Relaxed structures: HfZrMo4O16

Biaxial strain was applied to HfZrMo4O16 in the (001) plane. Positive strain is tensile. Indices refer to the conventional cell of the ordered crystal (C2). The atoms and the rest of the lattice relaxed, so that the only stress is the imposed one.

HfZrMo4O16 (C2), relaxed in r2SCAN (VASP):
{"group": "C2", "cell": {"a": 11.501, "b": 7.858, "c": 7.455, "beta": 122.31}, "sites": [["Hf", "2a", 0, 0.9814, 0], ["Mo", "4c", 0.2183, 0.7219, 0.5074], ["Mo", "4c", 0.2188, 0.2777, 0.0083], ["O", "4c", 0.0927, 0.1127, 0.831], ["O", "4c", 0.093, 0.8866, 0.3282], ["O", "4c", 0.1351, 0.4644, 0.9153], ["O", "4c", 0.1352, 0.5351, 0.4124], ["O", "4c", 0.1446, 0.7979, 0.0368], ["O", "4c", 0.1457, 0.2055, 0.5392], ["O", "4c", 0.1527, 0.1642, 0.1881], ["O", "4c", 0.1531, 0.8335, 0.6877], ["Zr", "2b", 0, 0.0197, 0.5]]}

HfZrMo4O16 (C2), -1% biaxial strain in the (001) plane, relaxed in r2SCAN (VASP):
{"group": "C2", "cell": {"a": 11.386, "b": 7.778, "c": 7.456, "beta": 121.64}, "sites": [["Hf", "2a", 0, 0.9816, 0], ["Mo", "4c", 0.2181, 0.7217, 0.5081], ["Mo", "4c", 0.2189, 0.2778, 0.0092], ["O", "4c", 0.0923, 0.1133, 0.8322], ["O", "4c", 0.0927, 0.8861, 0.3294], ["O", "4c", 0.1356, 0.5326, 0.4131], ["O", "4c", 0.1359, 0.4669, 0.9165], ["O", "4c", 0.1436, 0.7956, 0.0374], ["O", "4c", 0.145, 0.2078, 0.54], ["O", "4c", 0.1529, 0.1635, 0.1892], ["O", "4c", 0.153, 0.834, 0.6887], ["Zr", "2b", 0, 0.0199, 0.5]]}

HfZrMo4O16 (C2), -1% biaxial strain in the (001) plane, relaxed in PBEsol (VASP):
{"group": "C2", "cell": {"a": 11.38, "b": 7.724, "c": 7.418, "beta": 121.41}, "sites": [["Hf", "2a", 0, 0.9819, 0], ["Mo", "4c", 0.2195, 0.723, 0.5085], ["Mo", "4c", 0.2201, 0.2765, 0.0095], ["O", "4c", 0.0912, 0.1135, 0.8317], ["O", "4c", 0.0916, 0.8859, 0.329], ["O", "4c", 0.1389, 0.5311, 0.4131], ["O", "4c", 0.1391, 0.4685, 0.916], ["O", "4c", 0.1422, 0.7935, 0.0372], ["O", "4c", 0.1433, 0.2094, 0.5397], ["O", "4c", 0.1532, 0.1639, 0.1898], ["O", "4c", 0.1533, 0.8341, 0.6892], ["Zr", "2b", 0, 0.0194, 0.5]]}

HfZrMo4O16 (C2), -0.5% biaxial strain in the (001) plane, relaxed in r2SCAN (VASP):
{"group": "C2", "cell": {"a": 11.444, "b": 7.817, "c": 7.455, "beta": 121.97}, "sites": [["Hf", "2a", 0, 0.9815, 0], ["Mo", "4c", 0.2182, 0.7218, 0.5077], ["Mo", "4c", 0.2189, 0.2777, 0.0088], ["O", "4c", 0.0925, 0.113, 0.8316], ["O", "4c", 0.0928, 0.8863, 0.3288], ["O", "4c", 0.1354, 0.5338, 0.4128], ["O", "4c", 0.1355, 0.4657, 0.9159], ["O", "4c", 0.1441, 0.7968, 0.037], ["O", "4c", 0.1453, 0.2067, 0.5396], ["O", "4c", 0.1528, 0.1638, 0.1886], ["O", "4c", 0.153, 0.8338, 0.6883], ["Zr", "2b", 0, 0.0198, 0.5]]}

HfZrMo4O16 (C2), -0.5% biaxial strain in the (001) plane, relaxed in PBEsol (VASP):
{"group": "C2", "cell": {"a": 11.437, "b": 7.763, "c": 7.417, "beta": 121.74}, "sites": [["Hf", "2a", 0, 0.9818, 0], ["Mo", "4c", 0.2194, 0.7229, 0.5081], ["Mo", "4c", 0.22, 0.2766, 0.0091], ["O", "4c", 0.0913, 0.1132, 0.8312], ["O", "4c", 0.0918, 0.8861, 0.3284], ["O", "4c", 0.1384, 0.5322, 0.4129], ["O", "4c", 0.1385, 0.4674, 0.9156], ["O", "4c", 0.1428, 0.7948, 0.0369], ["O", "4c", 0.1439, 0.2081, 0.5393], ["O", "4c", 0.1532, 0.1642, 0.1892], ["O", "4c", 0.1533, 0.8338, 0.6887], ["Zr", "2b", 0, 0.0193, 0.5]]}

HfZrMo4O16 (C2), +0.5% biaxial strain in the (001) plane, relaxed in r2SCAN (VASP):
{"group": "C2", "cell": {"a": 11.559, "b": 7.896, "c": 7.456, "beta": 122.66}, "sites": [["Hf", "2a", 0, 0.9813, 0], ["Mo", "4c", 0.2184, 0.7219, 0.507], ["Mo", "4c", 0.2188, 0.2777, 0.008], ["O", "4c", 0.0929, 0.1125, 0.8305], ["O", "4c", 0.0933, 0.8868, 0.3276], ["O", "4c", 0.1346, 0.4631, 0.9146], ["O", "4c", 0.1348, 0.5363, 0.4118], ["O", "4c", 0.1452, 0.7991, 0.0365], ["O", "4c", 0.1462, 0.2044, 0.5388], ["O", "4c", 0.1526, 0.1645, 0.1875], ["O", "4c", 0.1531, 0.8332, 0.6872], ["Zr", "2b", 0, 0.0196, 0.5]]}

HfZrMo4O16 (C2), +0.5% biaxial strain in the (001) plane, relaxed in PBEsol (VASP):
{"group": "C2", "cell": {"a": 11.552, "b": 7.841, "c": 7.418, "beta": 122.42}, "sites": [["Hf", "2a", 0, 0.9818, 0], ["Mo", "4c", 0.2193, 0.7228, 0.5074], ["Mo", "4c", 0.2197, 0.2769, 0.0083], ["O", "4c", 0.0917, 0.1128, 0.83], ["O", "4c", 0.0921, 0.8866, 0.3273], ["O", "4c", 0.1372, 0.465, 0.9147], ["O", "4c", 0.1373, 0.5345, 0.4122], ["O", "4c", 0.1441, 0.7977, 0.0364], ["O", "4c", 0.1451, 0.2053, 0.5387], ["O", "4c", 0.153, 0.1648, 0.1881], ["O", "4c", 0.1534, 0.8333, 0.6877], ["Zr", "2b", 0, 0.0192, 0.5]]}

HfZrMo4O16 (C2), +1% biaxial strain in the (001) plane, relaxed in r2SCAN (VASP):
{"group": "C2", "cell": {"a": 11.616, "b": 7.935, "c": 7.459, "beta": 123.0}, "sites": [["Hf", "2a", 0, 0.9813, 0], ["Mo", "4c", 0.2184, 0.7219, 0.5067], ["Mo", "4c", 0.2188, 0.2777, 0.0076], ["O", "4c", 0.0933, 0.1122, 0.8298], ["O", "4c", 0.0936, 0.8871, 0.327], ["O", "4c", 0.1341, 0.4619, 0.9139], ["O", "4c", 0.1344, 0.5376, 0.4112], ["O", "4c", 0.1457, 0.8003, 0.0363], ["O", "4c", 0.1467, 0.2032, 0.5385], ["O", "4c", 0.1525, 0.1648, 0.1869], ["O", "4c", 0.153, 0.8329, 0.6867], ["Zr", "2b", 0, 0.0195, 0.5]]}

HfZrMo4O16 (C2), +1% biaxial strain in the (001) plane, relaxed in PBEsol (VASP):
{"group": "C2", "cell": {"a": 11.609, "b": 7.88, "c": 7.42, "beta": 122.76}, "sites": [["Hf", "2a", 0, 0.9817, 0], ["Mo", "4c", 0.2192, 0.7227, 0.507], ["Mo", "4c", 0.2196, 0.277, 0.0079], ["O", "4c", 0.092, 0.1126, 0.8294], ["O", "4c", 0.0924, 0.8867, 0.3267], ["O", "4c", 0.1365, 0.4638, 0.9141], ["O", "4c", 0.1367, 0.5357, 0.4117], ["O", "4c", 0.1448, 0.7991, 0.0362], ["O", "4c", 0.1457, 0.2038, 0.5385], ["O", "4c", 0.1529, 0.1651, 0.1875], ["O", "4c", 0.1534, 0.833, 0.6871], ["Zr", "2b", 0, 0.0191, 0.5]]}

HfZrMo4O16 (C2), +1% biaxial strain in the (001) plane, other dimensions held, relaxed in r2SCAN (VASP):
{"group": "C2", "cell": {"a": 11.616, "b": 7.935, "c": 7.477, "beta": 122.56}, "sites": [["Hf", "2a", 0, 0.9817, 0], ["Mo", "4c", 0.2178, 0.7219, 0.5073], ["Mo", "4c", 0.2182, 0.2778, 0.0082], ["O", "4c", 0.0929, 0.1134, 0.8298], ["O", "4c", 0.0932, 0.8859, 0.3269], ["O", "4c", 0.134, 0.4621, 0.9172], ["O", "4c", 0.1341, 0.5374, 0.4145], ["O", "4c", 0.1462, 0.8019, 0.0358], ["O", "4c", 0.1473, 0.2015, 0.5382], ["O", "4c", 0.1531, 0.1637, 0.1874], ["O", "4c", 0.1537, 0.834, 0.6872], ["Zr", "2b", 0, 0.0193, 0.5]]}

HfZrMo4O16 (C2), +1% biaxial strain in the (001) plane, other dimensions held, relaxed in PBEsol (VASP):
{"group": "C2", "cell": {"a": 11.609, "b": 7.88, "c": 7.439, "beta": 122.34}, "sites": [["Hf", "2a", 0, 0.9822, 0], ["Mo", "4c", 0.219, 0.7231, 0.5077], ["Mo", "4c", 0.2194, 0.2766, 0.0085], ["O", "4c", 0.0918, 0.1134, 0.8295], ["O", "4c", 0.0923, 0.8859, 0.3268], ["O", "4c", 0.137, 0.4636, 0.9167], ["O", "4c", 0.1371, 0.5359, 0.4144], ["O", "4c", 0.1448, 0.7999, 0.0354], ["O", "4c", 0.1457, 0.2029, 0.5377], ["O", "4c", 0.1535, 0.1642, 0.188], ["O", "4c", 0.154, 0.834, 0.6877], ["Zr", "2b", 0, 0.0188, 0.5]]}
